Relaxed structures: SrPtAs

Films of SrPtAs with (11-20) faces were cut to different thicknesses. Each has the bulk's composition, and bare surfaces. Indices refer to the conventional cell of the ordered crystal (P63/mmc). The in-plane lattice was held at the bulk's, and all atoms relaxed.

SrPtAs (P63/mmc), relaxed in LDA (Quantum ESPRESSO):
{"group": "P6_3/mmc", "cell": {"a": 4.213, "c": 8.775}, "sites": [["As", "2d", "1/3", "2/3", 0.75], ["Pt", "2c", "1/3", "2/3", 0.25], ["Sr", "2a", 0, 0, 0]]}

The (11-20) surface of SrPtAs (P63/mmc), 4.2 Å film, relaxed in LDA (Quantum ESPRESSO):
12
Lattice="8.7747 0 0 0 7.2976 0 0 0 15.1083" pbc="T T F"
As 2.194 0 6.028
As 6.581 0 6.028
Sr 0 3.649 6.626
Sr 4.387 3.649 6.626
Pt 2.194 1.824 7.554
Pt 6.581 1.824 7.554
Pt 2.194 5.473 7.554
Pt 6.581 5.473 7.554
Sr 0 0 8.482
Sr 4.387 0 8.482
As 2.194 3.649 9.08
As 6.581 3.649 9.08

The (11-20) surface of SrPtAs (P63/mmc), 6.3 Å film, relaxed in LDA (Quantum ESPRESSO):
18
Lattice="8.7747 0 0 0 7.2976 0 0 0 17.2166" pbc="T T F"
As 2.194 1.216 6.403
As 6.581 6.082 6.403
Sr 0 3.649 6.505
Sr 4.387 3.649 6.505
Pt 6.581 1.147 6.802
Pt 2.194 6.151 6.802
Sr 0 0 8.608
Sr 4.387 0 8.608
Pt 2.194 2.23 8.608
As 6.581 2.671 8.608
As 2.194 4.626 8.608
Pt 6.581 5.067 8.608
Pt 6.581 1.147 10.415
Pt 2.194 6.151 10.415
Sr 0 3.649 10.712
Sr 4.387 3.649 10.712
As 2.194 1.216 10.814
As 6.581 6.082 10.814

The (11-20) surface of SrPtAs (P63/mmc), 8.4 Å film, relaxed in LDA (Quantum ESPRESSO):
24
Lattice="8.7747 0 0 0 7.2976 0 0 0 19.3249" pbc="T T F"
As 2.194 1.174 6.298
As 6.581 6.123 6.298
Sr 0 3.649 6.611
Sr 4.387 3.649 6.611
Pt 6.581 1.153 6.849
Pt 2.194 6.144 6.849
Pt 2.194 2.292 8.436
Pt 6.581 5.006 8.436
Sr 0 0 8.536
Sr 4.387 0 8.536
As 6.581 2.558 8.755
As 2.194 4.74 8.755
As 2.194 1.091 10.57
As 6.581 6.207 10.57
Sr 0 3.649 10.789
Sr 4.387 3.649 10.789
Pt 6.581 1.357 10.889
Pt 2.194 5.941 10.889
Pt 2.194 2.496 12.475
Pt 6.581 4.802 12.475
Sr 0 0 12.714
Sr 4.387 0 12.714
As 6.581 2.475 13.027
As 2.194 4.823 13.027
